Relaxed structures: PtBi2

In PtBi2, one Bi atom in 18 (site 2 of 3) was replaced by Ge, In or Sn. All runs used one cell of 27 atoms, in which the atoms and the lattice relaxed.

PtBi2 (P31m), relaxed in PBEsol (VASP):
{"group": "P31m", "cell": {"a": 6.577, "c": 6.124}, "sites": [["Bi", "1a", 0, 0, 0.6484], ["Bi", "2b", "1/3", "2/3", 0.7844], ["Bi", "3c", 0, 0.3937, 0.2745], ["Pt", "3c", 0, 0.7417, 0.0003]]}

Ge substituting for Bi (site 2 of 3) in PtBi2 (P31m), 1 in 18, relaxed in PBEsol (VASP):
{"group": "R3", "cell": {"a": 11.35, "c": 18.374}, "sites": [["Bi", "3a", 0, 0, 0.5935], ["Bi", "3a", 0, 0, 0.9279], ["Bi", "9b", 0.0002, 0.3335, 0.2155], ["Bi", "9b", 0.0052, 0.6684, 0.9271], ["Bi", "9b", 0.1998, 0.7373, 0.0927], ["Bi", "9b", 0.2006, 0.1294, 0.092], ["Bi", "9b", 0.203, 0.1292, 0.7557], ["Ge", "3a", 0, 0, 0.2837], ["Pt", "9b", 0.0808, 0.2377, 0.3308], ["Pt", "9b", 0.0845, 0.5075, 0.3319], ["Pt", "9b", 0.0851, 0.5044, 0.6665]]}

In substituting for Bi (site 2 of 3) in PtBi2 (P31m), 1 in 18, relaxed in PBEsol (VASP):
{"group": "R3", "cell": {"a": 11.422, "c": 18.183}, "sites": [["Bi", "3a", 0, 0, 0.2606], ["Bi", "3a", 0, 0, 0.5958], ["Bi", "9b", 0.0024, 0.334, 0.8826], ["Bi", "9b", 0.0047, 0.6693, 0.5944], ["Bi", "9b", 0.2009, 0.13, 0.0909], ["Bi", "9b", 0.2014, 0.1314, 0.7592], ["Bi", "9b", 0.2019, 0.1286, 0.4244], ["In", "3a", 0, 0, 0.9312], ["Pt", "9b", 0.084, 0.2473, 0.6674], ["Pt", "9b", 0.0856, 0.5095, 0.9997], ["Pt", "9b", 0.0857, 0.2461, 0.9994]]}

Sn substituting for Bi (site 2 of 3) in PtBi2 (P31m), 1 in 18, relaxed in PBEsol (VASP):
{"group": "R3", "cell": {"a": 11.402, "c": 18.258}, "sites": [["Bi", "3a", 0, 0, 0.261], ["Bi", "3a", 0, 0, 0.595], ["Bi", "9b", 0.0004, 0.3329, 0.2159], ["Bi", "9b", 0.0029, 0.6684, 0.5945], ["Bi", "9b", 0.2014, 0.1308, 0.7591], ["Bi", "9b", 0.2016, 0.1311, 0.0913], ["Bi", "9b", 0.2024, 0.1297, 0.4243], ["Pt", "9b", 0.0845, 0.2444, 0.9988], ["Pt", "9b", 0.0851, 0.2474, 0.6673], ["Pt", "9b", 0.0855, 0.5074, 0.9998], ["Sn", "3a", 0, 0, 0.9327]]}
